Relaxed structures: In6P4SbAs

Shear strain was applied to In6P4SbAs between [100] and [010]. The strain is the decrease of the right angle between them, in hundredths of a radian. Indices refer to the conventional cell of the ordered crystal (C2). Only the atoms relaxed in the strained cells.

In6P4SbAs (C2), +1.8% shear strain between [100] and [010], relaxed in PBE (VASP):
12
Lattice="0.0013 0 -6.1135 6.1151 0.055 0 2.9753 -9.1156 0" pbc="T T T"
In 6.035 -6.112 -6.04
P 7.581 -7.59 -4.58
P 4.539 -4.596 -4.579
Sb 1.516 -1.525 -4.567
In 3.025 -6.138 -3.145
In 6.114 -9.018 -2.954
In 5.969 -3.101 -3.003
P 4.518 -7.541 -1.522
As 7.601 -4.615 -1.518
P 4.575 -1.504 -1.519
In 9.023 -8.997 -0.121
In 3.139 -3.118 -0.076

In6P4SbAs (C2), +3.6% shear strain between [100] and [010], relaxed in PBE (VASP):
12
Lattice="0.0013 0 -6.1135 6.1151 0.1101 0 2.893 -9.0881 0" pbc="T T T"
In 5.978 -6.059 -6.048
P 7.516 -7.521 -4.575
P 4.492 -4.554 -4.573
Sb 1.503 -1.511 -4.55
In 2.968 -6.109 -3.153
In 6.038 -8.96 -2.962
In 5.937 -3.05 -3.013
P 4.45 -7.5 -1.516
As 7.557 -4.546 -1.509
P 4.564 -1.463 -1.509
In 8.947 -8.918 -0.13
In 3.107 -3.086 -0.085

In6P4SbAs (C2), +5.4% shear strain between [100] and [010], relaxed in PBE (VASP):
12
Lattice="0.0013 0 -6.1135 6.1151 0.1651 0 2.8107 -9.0606 0" pbc="T T T"
In 5.92 -6.005 -6.056
P 7.452 -7.452 -4.57
P 4.446 -4.513 -4.567
Sb 1.489 -1.497 -4.533
In 2.91 -6.081 -3.16
In 5.962 -8.902 -2.971
In 5.905 -3 -3.023
P 4.381 -7.459 -1.511
As 7.514 -4.477 -1.5
P 4.552 -1.422 -1.5
In 8.87 -8.839 -0.139
In 3.075 -3.054 -0.094
